Tetragonal Ti2CuZn from first principles

This crystal was built from Ti2PdZn (I4/mmm) by replacing Pd by Cu.

The geometry is from PBEsol (our DFT code, 420 eV cutoff) under symmetry constraints. Values from the hybrid HSE06 (our DFT code) follow a separate relaxation.

Computing times, on virtual CPUs of a shared Intel Xeon server
Method | k-points | One run
PBEsol (our DFT code) | 13×13×13 | 63 s on 1 CPU
r2SCAN (our DFT code) | 13×13×13 | 69 s on 1 CPU
HSE06 (our DFT code) | 11×11×11 | 55 s on 8 CPUs
One run is the wall time to compute the 4-atom cell from scratch, at fixed geometry with those k-points, plus any analysis of its bands, orbitals and charges, which differs between methods.

The plasma energy is the unscreened one, from the bands' slopes on the Fermi surface, which was sampled on a fine grid of its own, and not on the k-mesh. It is not the plasmon's energy, which is shifted by transitions between bands. Among metals that have been measured, Drude fits to optical data mostly come within 10% of such values for simple and noble metals. They are up to about 40% lower for transition metals and their compounds, and lower still for strongly correlated ones. The mean over directions is a root mean square. The product ρλ of resistivity and mean free path follows from the Fermi surface alone, which was sampled on a fine grid of its own, and not on the k-mesh. It assumes one mean free path λ for all electrons, and gives neither ρ nor λ by itself. The smaller it is, the less resistivity a thin film's or wire's surfaces add. As a guide to real films it is rough: among metals that have been measured, fits to resistivity against thickness match it for some, and are larger for most, at times tenfold. The mean over directions is a harmonic one, and can be far from the value in any one direction: here the values in the basal plane and along c differ by a factor of up to 2.1. HSE06 tends to make a metal's bands too wide and its moments too large, so a GGA is often nearer to measurement.

The crystal is tetragonal, I4/mmm (No. 139), with a = 3.845 Å, c = 7.707 Å. Its sites are Ti 4d (0, 1/2, 1/4); Zn 2b (0, 0, 1/2); Cu 2a (0, 0, 0).

Method | Formation energy (eV/atom) | Volume per atom (Å³) | Drude plasma energy (mean over directions), in eV | Resistivity times mean free path, ρλ (mean over directions), in 10⁻¹⁶ Ω m²
PBEsol | −0.130 | 14.24 | 5.76 | 6.29
HSE06 | −0.032 | 14.90 | n/a | n/a

It has no band gap in PBEsol, and the states at the Fermi level are mainly Ti d. It has none in HSE06 either.

At 0 K, PBEsol finds almost no stiffness against one strain, though PBEsol in the program VASP finds no imaginary vibration at the zone centre.